Relaxed structures: Pb4SSe3

A uniaxial stress strained Pb4SSe3 along [001]. Positive strain is tensile. The atoms and the rest of the lattice relaxed, so that the only stress is the imposed one.

Pb4SSe3 (I4/mmm), relaxed in PBEsol (VASP):
{"group": "I4/mmm", "cell": {"a": 6.056, "c": 24.232}, "sites": [["Pb", "2a", 0, 0, 0], ["Pb", "2b", 0, 0, 0.5], ["Pb", "4e", 0, 0, 0.255], ["Pb", "8g", 0, 0.5, 0.125], ["S", "4e", 0, 0, 0.3763], ["Se", "4c", 0, 0.5, 0], ["Se", "4d", 0, 0.5, 0.25], ["Se", "4e", 0, 0, 0.1264]]}

Pb4SSe3 (I4/mmm), +0.75% uniaxial strain along [001], relaxed in PBEsol (VASP):
{"group": "I4/mmm", "cell": {"a": 6.052, "c": 24.413}, "sites": [["Pb", "2a", 0, 0, 0], ["Pb", "2b", 0, 0, 0.5], ["Pb", "4e", 0, 0, 0.2551], ["Pb", "8g", 0, 0.5, 0.125], ["S", "4e", 0, 0, 0.3762], ["Se", "4c", 0, 0.5, 0], ["Se", "4d", 0, 0.5, 0.25], ["Se", "4e", 0, 0, 0.1263]]}

Pb4SSe3 (I4/mmm), +1.5% uniaxial strain along [001], relaxed in PBEsol (VASP):
{"group": "I4/mmm", "cell": {"a": 6.048, "c": 24.595}, "sites": [["Pb", "2a", 0, 0, 0], ["Pb", "2b", 0, 0, 0.5], ["Pb", "4e", 0, 0, 0.2553], ["Pb", "8g", 0, 0.5, 0.125], ["S", "4e", 0, 0, 0.3761], ["Se", "4c", 0, 0.5, 0], ["Se", "4d", 0, 0.5, 0.25], ["Se", "4e", 0, 0, 0.1262]]}

Pb4SSe3 (I4/mmm), +2.25% uniaxial strain along [001], relaxed in PBEsol (VASP):
{"group": "I4/mmm", "cell": {"a": 6.044, "c": 24.777}, "sites": [["Pb", "2a", 0, 0, 0], ["Pb", "2b", 0, 0, 0.5], ["Pb", "4e", 0, 0, 0.2555], ["Pb", "8g", 0, 0.5, 0.125], ["S", "4e", 0, 0, 0.376], ["Se", "4c", 0, 0.5, 0], ["Se", "4d", 0, 0.5, 0.25], ["Se", "4e", 0, 0, 0.1261]]}

Pb4SSe3 (I4/mmm), +2.25% uniaxial strain along [001], other dimensions held, relaxed in PBEsol (VASP):
{"group": "I4/mmm", "cell": {"a": 6.056, "c": 24.777}, "sites": [["Pb", "2a", 0, 0, 0], ["Pb", "2b", 0, 0, 0.5], ["Pb", "4e", 0, 0, 0.2555], ["Pb", "8g", 0, 0.5, 0.125], ["S", "4e", 0, 0, 0.376], ["Se", "4c", 0, 0.5, 0], ["Se", "4d", 0, 0.5, 0.25], ["Se", "4e", 0, 0, 0.126]]}
